Relaxed structures: W3MoO12

The amount of N in W3MoO12 was varied, by putting it in place of one O atom (site 5 of 6) in cells of 32 and 16 atoms. In each cell the atoms and the lattice relaxed.

N substituting for O (site 5 of 6) in W3MoO12 (P4mm), 4.17% N, spin-polarized, relaxed in PBEsol (GPAW):
{"group": "I4mm", "cell": {"a": 7.517, "c": 15.837}, "sites": [["Mo", "2a", 0, 0, 0.2707], ["Mo", "2a", 0, 0, 0.7665], ["N", "2a", 0, 0, 0.3787], ["O", "2a", 0, 0, 0.1252], ["O", "2a", 0, 0, 0.6274], ["O", "2a", 0, 0, 0.8751], ["O", "4b", 0, 0.5, 0.1221], ["O", "4b", 0, 0.5, 0.3729], ["O", "8d", 0, 0.249, 0.7497], ["O", "8d", 0, 0.25, 0.9988], ["O", "8d", 0, 0.2505, 0.5003], ["O", "8d", 0, 0.2527, 0.2514], ["W", "2a", 0, 0, 0.0163], ["W", "2a", 0, 0, 0.5166], ["W", "4b", 0, 0.5, 0.2331], ["W", "4b", 0, 0.5, 0.4833]]}

N substituting for O (site 5 of 6) in W3MoO12 (P4mm), 8.33% N, spin-polarized, relaxed in PBEsol (GPAW):
16
Lattice="5.3243 0 0 0 5.3243 0 0 0 7.9235" pbc="T T T"
W 0 0 0.25
O 2.662 2.662 1.929
O 0 0 1.996
W 2.662 2.662 3.696
O 1.34 1.34 3.976
O 3.984 1.34 3.976
O 1.34 3.984 3.976
O 3.984 3.984 3.976
Mo 0 0 4.248
O 2.662 2.662 5.913
N 0 0 5.981
W 2.662 2.662 7.663
O 1.333 1.333 7.914
O 3.991 1.333 7.914
O 1.333 3.991 7.914
O 3.991 3.991 7.914
